Relaxed structures: HgTaO3

In HgTaO3, every Hg atom was replaced by Mg, Zn or Cd. Each began in the structure of HgTaO3, and the atoms and the lattice relaxed within its symmetry.

CdTaO3 (Pm-3m), held on the lattice of HgTaO3, relaxed in PBE (VASP):
{"group": "Pm-3m", "cell": {"a": 4.041}, "sites": [["Cd", "1b", 0.5, 0.5, 0.5], ["O", "3d", 0, 0, 0.5], ["Ta", "1a", 0, 0, 0]]}
